Crystal record: K2SrCdCl6 (Fm-3m)

This crystal was built from Cs2SrCdCl6 (Fm-3m) by replacing Cs by K.

The geometry is from r2SCAN (our DFT code, 500 eV cutoff) under symmetry constraints. Single-point runs followed with the hybrid HSE06 (Quantum ESPRESSO). Values from PBEsol (our DFT code) follow a separate relaxation.

Computing times, on virtual CPUs of a shared AMD EPYC server
Method | k-points | One run
r2SCAN (our DFT code) | 4×4×4 | 29 s on 1 CPU
PBEsol (our DFT code) | 4×4×4 | 22 s on 1 CPU
LC-ωPBE (VASP) | 2×2×2 | not given
HSE06 (Quantum ESPRESSO) | 2×2×2 | not given
One run is the wall time to compute the 10-atom cell from scratch, at fixed geometry with those k-points, plus any analysis of its bands, orbitals and charges, which differs between methods.

A machine-learned potential finds that this structure, once disturbed, distorts and gains at least 48 meV per atom.

Property | r2SCAN | HSE06 | PBEsol
Band gap (eV) | 4.92 | 5.57 | 4.15
Formation energy (eV/atom) | −2.103 | n/a | −1.853
Volume per atom (Å³) | 31.59 | n/a | 30.77
Harmonic-mean electron mass (m_e) | 0.412 | n/a | 0.383
Long-wavelength refractive index | 1.60 | n/a | 1.66
Highest TO phonon at Γ (cm⁻¹) | 297 | n/a | 293

In r2SCAN the valence edge is mainly Cl p. LC-ωPBE typically makes a semiconductor's gap 4.5 eV too wide. The hybrid LC-ωPBE in the program VASP disagrees on the band gap, giving 10.97 eV. AK13 in the program VASP disagrees on the harmonic-mean electron mass, giving 0.740 m_e.

At 0 K, r2SCAN finds it unstable, with imaginary vibration at the zone centre (down to 68i cm⁻¹).

The crystal is cubic (Fm-3m). Its primitive cell in extended XYZ format, in Å:
10
Lattice="-3.8223 -5.4056 3.8223 3.8223 -5.4056 3.8223 0 0 7.6447" pbc="T T T"
Cl -1.838 -5.406 5.806
Cl 1.838 -5.406 9.483
Cl 1.838 -5.406 5.806
Cl -1.838 -5.406 9.483
Cl 0 -2.806 7.645
Cl 0 -8.005 7.645
Sr 0 0 0
Cd 0 -5.406 7.645
K 0 -2.703 3.822
K 0 -8.108 11.467